Relaxed structures: MgPbSn4Se6

One point defect at a time was put into MgPbSn4Se6: Se vacancy (site 2 of 4); Se vacancy (site 3 of 4); O interstitial. The perfect cell has 24 atoms. Its lattice was held, and the atoms relaxed.

A neutral Se vacancy (site 2 of 4) in MgPbSn4Se6 (P2/m), 24-atom cell, relaxed in r2SCAN (VASP):
23
Lattice="0 -8.4471 0 7.3731 -4.2235 0.0251 0.0357 4.2235 10.2992" pbc="T T T"
Mg 0.098 -8.447 0.023
Mg 7.049 -8.447 0.229
Se 1.057 -6.161 1.552
Se 5.266 -4.224 1.551
Se 1.057 -2.286 1.552
Se 4.89 -8.447 1.761
Sn 6.179 -10.55 3.325
Sn 6.179 -6.344 3.325
Sn 2.322 -4.224 3.359
Sn 2.581 -8.447 3.563
Se 3.692 -6.429 5.214
Se 0.175 -4.224 5.168
Se 3.692 -2.018 5.214
Se 0.026 0 5.232
Sn 1.346 -6.337 6.881
Sn 1.346 -2.11 6.881
Sn 5.207 -4.224 7
Sn 4.759 0 7.012
Se 2.287 -4.224 8.733
Se 6.318 -6.211 8.776
Se 6.318 -2.236 8.776
Pb 3.678 -1.871 10.053
Pb 3.678 1.871 10.053

A neutral Se vacancy (site 2 of 4) in MgPbSn4Se6 (P2/m), 24-atom cell, relaxed in PBEsol (VASP):
23
Lattice="0 -8.3614 0 7.2888 -4.1807 0.02 0.0286 4.1807 10.1818" pbc="T T T"
Mg 0.052 -8.361 0.005
Mg 7.043 -8.361 0.189
Se 1.101 -6.19 1.555
Se 5.099 -4.181 1.622
Se 1.101 -2.172 1.555
Se 4.826 -8.361 1.652
Sn 6.089 -10.413 3.342
Sn 6.089 -6.31 3.342
Sn 2.44 -8.361 3.392
Sn 2.403 -4.181 3.403
Se 3.68 -6.305 5.121
Se 7.299 -4.181 5.127
Se 3.68 -2.056 5.121
Se 0.106 -4.181 5.168
Sn 4.976 -4.181 6.843
Sn 1.308 -2.036 6.842
Sn 1.308 2.036 6.842
Sn 4.814 0 6.942
Se 2.33 -4.181 8.553
Se 6.269 -6.225 8.653
Se 6.269 -2.137 8.653
Pb 3.614 -1.861 9.983
Pb 3.614 1.861 9.983

A neutral Se vacancy (site 3 of 4) in MgPbSn4Se6 (P2/m), 24-atom cell, relaxed in r2SCAN (VASP):
{"group": "C2/m", "cell": {"a": 14.746, "b": 8.447, "c": 12.625, "beta": 125.34}, "sites": [["Mg", "4i", 0.2489, 0, 0.9994], ["Pb", "4g", 0, 0.2423, 0], ["Se", "2d", 0, 0.5, 0.5], ["Se", "4f", 0.25, 0.25, 0.5], ["Se", "4i", 0.174, 0.5, 0.1564], ["Se", "4i", 0.1856, 0, 0.1649], ["Se", "8j", 0.0952, 0.2449, 0.8424], ["Sn", "4i", 0.0699, 0, 0.3486], ["Sn", "4i", 0.084, 0.5, 0.3378], ["Sn", "8j", 0.1644, 0.2426, 0.6698]]}

A neutral Se vacancy (site 3 of 4) in MgPbSn4Se6 (P2/m), 24-atom cell, relaxed in PBEsol (VASP):
{"group": "C2/m", "cell": {"a": 14.578, "b": 8.361, "c": 12.489, "beta": 125.39}, "sites": [["Mg", "4i", 0.2492, 0.5, 0.9975], ["Pb", "4g", 0, 0.242, 0], ["Se", "2d", 0, 0.5, 0.5], ["Se", "4f", 0.25, 0.25, 0.5], ["Se", "4i", 0.1733, 0.5, 0.161], ["Se", "4i", 0.1846, 0, 0.1743], ["Se", "8j", 0.0978, 0.2474, 0.8449], ["Sn", "4i", 0.0787, 0, 0.3375], ["Sn", "4i", 0.0813, 0.5, 0.3312], ["Sn", "8j", 0.1583, 0.2366, 0.6614]]}

A neutral O interstitial in MgPbSn4Se6 (P2/m), 24-atom cell, relaxed in r2SCAN (VASP):
25
Lattice="0 -8.4471 0 7.3731 -4.2235 0.0251 0.0357 4.2235 10.2992" pbc="T T T"
Pb 3.578 -2.193 0.043
Mg 0.171 -8.26 0.245
Mg 0.168 -4.589 0.246
Se 0.969 -2.204 1.461
Se 5.145 -8.552 1.649
Se 5.142 -4.296 1.652
Se 1.321 -6.426 1.93
Sn 6.223 -6.418 3.338
Sn 6.191 -2.19 3.419
Sn 2.521 -4.347 3.534
Sn 2.513 -0.036 3.543
Se 3.627 -6.421 5.096
Se 0.042 -4.317 5.155
Se 3.705 -2.2 5.219
Se 0.043 -0.083 5.158
Sn 5.042 -4.129 6.866
Sn 1.223 -2.189 6.907
Sn 5.047 -0.251 6.861
Sn 1.31 2.033 6.929
Se 6.023 -6.416 8.418
Se 6.19 -2.191 8.545
Se 2.241 -4.295 8.712
Se 2.235 -0.105 8.712
O 7.081 -6.426 9.921
Pb 3.779 -2.193 10.308

A neutral O interstitial in MgPbSn4Se6 (P2/m), 24-atom cell, relaxed in PBEsol (VASP):
25
Lattice="0 -8.3614 0 7.2888 -4.1807 0.02 0.0286 4.1807 10.1818" pbc="T T T"
Pb 3.697 -6.355 0.025
Pb 3.577 -2.174 0.03
Mg 0.119 -8.24 0.164
Mg 0.121 -4.474 0.167
Se 1.039 -2.174 1.525
Se 5.053 -8.454 1.676
Se 5.052 -4.255 1.677
Se 1.29 -6.355 1.869
Sn 6.121 -6.355 3.385
Sn 2.477 -4.283 3.437
Sn 6.12 -2.174 3.394
Sn 2.474 -0.065 3.437
Se 3.662 -6.353 5.105
Se 0.036 -4.27 5.106
Se 3.63 -2.174 5.103
Se 0.036 -0.078 5.106
Sn 4.907 -4.08 6.813
Sn 1.192 -2.174 6.787
Sn 4.91 -0.267 6.812
Sn 1.275 2.007 6.833
Se 5.934 -6.354 8.254
Se 2.282 -4.251 8.567
Se 6.221 -2.169 8.596
Se 2.28 -0.097 8.568
O 6.988 -6.356 9.784
